Cubic Lu6AuCd from first principles

Lu6AuCd was modelled from Lu6AuHg (Pm-3; itself made from Zr3Au by substitution) by replacing Hg by Cd.

Structure relaxed by PBE in the program VASP. Also run on that structure: LAK (VASP) and all-electron LDA (FLEUR). Relaxed separately: the machine-learned potential PET-MAD-S 1.6.

Computing times, on virtual CPUs of a shared server
Method | k-points | One run
PBE (VASP) | 6×6×6 | not given
LDA (FLEUR) | 6×6×6 | 4.9 min on 2 CPUs
LAK (VASP) | 6×6×6 | not given
PET-MAD-S 1.6 | n/a | under 1 s on 1 CPU
One run is the wall time to compute the 8-atom cell from scratch, at fixed geometry with those k-points, plus any analysis of its bands, orbitals and charges, which differs between methods.

A machine-learned potential finds that this structure, once disturbed, distorts and gains at least 65 meV per atom. The density of states is a broadened average over interpolated bands, and can be 20% or more from the value at the Fermi level itself.

The crystal is cubic (Pm-3). Its primitive cell in JSON:
{"lattice_angstrom": [[5.9138, 0.0, 0.0], [0.0, 5.9138, 0.0], [0.0, 0.0, 5.9138]], "species": ["Lu", "Lu", "Lu", "Lu", "Lu", "Lu", "Au", "Cd"], "fractional": [[0.5, 0.2481, 0.0], [0.5, 0.7519, 0.0], [0.2481, 0.0, 0.5], [0.7519, 0.0, 0.5], [0.0, 0.5, 0.2481], [0.0, 0.5, 0.7519], [0.0, 0.0, 0.0], [0.5, 0.5, 0.5]]}

Method | Formation energy (eV/atom) | Volume per atom (Å³) | Density of states at E_F (states/eV per atom)
PBE | −0.127 | 25.85 | 1.22
PET-MAD-S 1.6 | −0.191 | 24.71 | n/a
LAK | n/a | n/a | 0.94
LDA | n/a | n/a | 1.38

It has no band gap in PBE, and the states at the Fermi level are mainly Lu d.

At 0 K, PET-MAD-S 1.6 finds a vibration that is very soft or unstable.